Relaxed structures: CoNi5

In CoNi5, a fraction x of the Co atoms was replaced by Fe. Every composition used one cell of 12 atoms with 2 of these sites, and the atoms and the lattice relaxed.

CoNi5 (P2/m), spin-polarized, relaxed in r2SCAN (VASP):
{"group": "P2/m", "cell": {"a": 3.488, "b": 3.475, "c": 5.507, "beta": 108.43}, "sites": [["Co", "1a", 0, 0, 0], ["Ni", "1e", 0.5, 0.5, 0], ["Ni", "2m", 0.3355, 0, 0.6707], ["Ni", "2n", 0.1668, 0.5, 0.3337]]}

CoNi5 (P2/m), spin-polarized, relaxed in PBEsol (VASP):
{"group": "P2/m", "cell": {"a": 3.454, "b": 3.462, "c": 5.481, "beta": 108.36}, "sites": [["Co", "1a", 0, 0, 0], ["Ni", "1e", 0.5, 0.5, 0], ["Ni", "2m", 0.3352, 0, 0.6705], ["Ni", "2n", 0.1664, 0.5, 0.3327]]}

FeCoNi10 (C2/m), spin-polarized, relaxed in PBEsol (VASP):
{"group": "C2/m", "cell": {"a": 6.932, "b": 6.951, "c": 5.481, "beta": 108.44}, "sites": [["Co", "2b", 0, 0.5, 0], ["Fe", "2a", 0, 0, 0], ["Ni", "4e", 0.25, 0.25, 0], ["Ni", "4i", 0.1673, 0.5, 0.6722], ["Ni", "4i", 0.1679, 0, 0.6689], ["Ni", "8j", 0.0833, 0.2508, 0.3333]]}

FeNi5 (P2/m), spin-polarized, relaxed in r2SCAN (VASP):
{"group": "P2/m", "cell": {"a": 3.507, "b": 3.513, "c": 5.507, "beta": 108.54}, "sites": [["Fe", "1a", 0, 0, 0], ["Ni", "1e", 0.5, 0.5, 0], ["Ni", "2m", 0.3351, 0, 0.6701], ["Ni", "2n", 0.1676, 0.5, 0.3353]]}

FeNi5 (started in P2/m), spin-polarized, relaxed in PBEsol (VASP):
{"group": "Cmmm", "cell": {"a": 3.476, "b": 10.392, "c": 3.49}, "sites": [["Fe", "2a", 0, 0, 0], ["Ni", "2c", 0, 0.5, 0.5], ["Ni", "4i", 0, 0.3354, 0], ["Ni", "4j", 0, 0.1671, 0.5]]}
